HfPt2S6 (R-3)

The starting structure is that of PtS2 (P-3m1), with 1/3 of the Pt replaced by Hf in one ordered arrangement.

How was it computed?
Structure relaxed by HSE06+D3 in the program VASP. Also run on that structure: G0W0@PBEsol (VASP). Relaxed separately: r2SCAN+D3(BJ) (our DFT code).

Computing times, on virtual CPUs of a shared AMD EPYC server
Method | k-points | One run
HSE06+D3 (VASP) | 3×3×3 | not given
r2SCAN+D3(BJ) (our DFT code) | 5×5×5 | 38 s on 1 CPU
r2SCAN+D3(BJ)-ATM (our DFT code) | 5×5×5 | 24 s on 1 CPU
HISS+SOC (our DFT code) | 3×3×3 | 3.7 min on 2 CPUs
G0W0@PBEsol (VASP) | 4×4×4 | not given
evGW0@r2SCAN (VASP) | 4×4×4 | not given
One run is the wall time to compute the 9-atom cell from scratch, at fixed geometry with those k-points, plus any analysis of its bands, orbitals and charges, which differs between methods. Semilocal runs correct the energies, forces and stresses of HSE06+D3 (VASP) and HISS+SOC (our DFT code) for a coarse k-mesh, and a single run's time leaves them out.

The G0W0@PBEsol gap is rough, as its basis and k-mesh aren't fully converged. Spin-orbit coupling is left out of the properties listed below, though the crystal holds Pt. The formation energy's elemental references include the S8 molecule. HSE06+D3 (VASP): In tests on layered crystals, this functional mostly had a layer's own lattice within 1%, but put the layers 2 to 3% too far apart. The HSE06+D3 k-mesh is coarse, which can put its gap about 0.05 eV off.

Where are the atoms?
The crystal is trigonal (R-3). Its primitive cell in extended XYZ format, in Å:
9
Lattice="3.0149 1.7407 5.8858 -3.0149 1.7407 5.8858 0 -3.4813 5.8858" pbc="T T T"
S 1.957 -0.107 7.258
S 0.886 -1.748 10.4
S -0.886 1.748 7.258
S -1.957 0.107 10.4
S -1.071 -1.641 7.258
S 1.071 1.641 10.4
Hf 0 0 0
Pt 0 0 11.764
Pt 0 0 5.893

What does the calculation predict?
Property | HSE06+D3 | G0W0@PBEsol | r2SCAN+D3(BJ)
Band gap (eV) | 2.28 | 2.01 | 1.46
Formation energy (eV/atom) | n/a | n/a | −0.900
Volume per atom (Å³) | 20.59 | n/a | 20.36
Harmonic-mean electron mass (m_e) | 1.045 | n/a | 1.059

In HSE06+D3 the gap is indirect. The self-consistent evGW0@r2SCAN in the program VASP gives a band gap of 2.37 eV. The machine-learned potential PET-OMAD-S+D3(BJ) disagrees on the volume per atom, giving 17.94 Å³.

What is known of its stability?
At 0 K, rVV10 in our DFT code finds it unstable, with imaginary vibration at the zone centre (down to 38i cm⁻¹).